MgZnSe2 (Pna21)

The starting structure is a calculated one from the Alexandria database (agm003102571).

Method
Our DFT code relaxed the cell in HSE06, with our DFT code's soft PAW datasets, plane waves to 420 eV, Gaussian smearing of 0.02 eV. That geometry also served for PBEsol+U (VASP; U = 5 eV on Zn d). A copy was also relaxed with r2SCAN (our DFT code) and the machine-learned potential PET-OMat-S.

Computing times, on virtual CPUs of a shared AMD EPYC server
Method | k-points | One run
HSE06 (our DFT code) | 4×3×4 | 2.1 min on 6 CPUs
r2SCAN (our DFT code) | 4×3×4 | 2.5 min on 1 CPU
PBEsol+U (VASP) | 4×3×4 | not given
r2SCAN+rVV10 (our DFT code) | 4×3×4 | 70 s on 1 CPU
PET-OMat-S | n/a | under 1 s on 1 CPU
One run is the wall time to compute the 16-atom cell from scratch, at fixed geometry with those k-points, plus any analysis of its bands, orbitals and charges, which differs between methods.

Properties
Property | Method and value
Band gap (eV) | HSE06 gives 3.03, r2SCAN gives 2.66, PBEsol+U gives 1.99
Formation energy (eV/atom) | HSE06 gives −1.136, r2SCAN gives −1.147, PET-OMat-S gives −0.974
Volume per atom (Å³) | HSE06 gives 24.78, r2SCAN gives 24.52, PET-OMat-S gives 25.29
Bulk modulus (GPa) | PET-OMat-S gives 50
Harmonic-mean electron mass (m_e) | r2SCAN gives 0.179, PBEsol+U gives 0.150
Harmonic-mean hole mass (m_e) | r2SCAN gives 0.46, PBEsol+U gives 0.40
Shear modulus (GPa) | PET-OMat-S gives 20
Debye temperature from elasticity (K) | PET-OMat-S gives 255

In HSE06 the gap is direct.

Stability
At 0 K, PBEsol in our DFT code finds no imaginary vibration at the zone centre.

Structure
data_MgZnSe2
_symmetry_space_group_name_H-M 'Pna21'
_symmetry_Int_Tables_number 33
_cell_length_a 7.139
_cell_length_b 8.265
_cell_length_c 6.719
_cell_angle_alpha 90
_cell_angle_beta 90
_cell_angle_gamma 90
loop_
_atom_site_label
_atom_site_fract_x
_atom_site_fract_y
_atom_site_fract_z
Mg1 0.0865 0.1237 0.9996
Zn1 0.0804 0.6257 0.0014
Se1 0.0752 0.6189 0.3698
Se2 0.0904 0.1315 0.3839

Mg has 4 Se at 2.57 to 2.58 Å; Zn has 4 Se at 2.47 to 2.48 Å.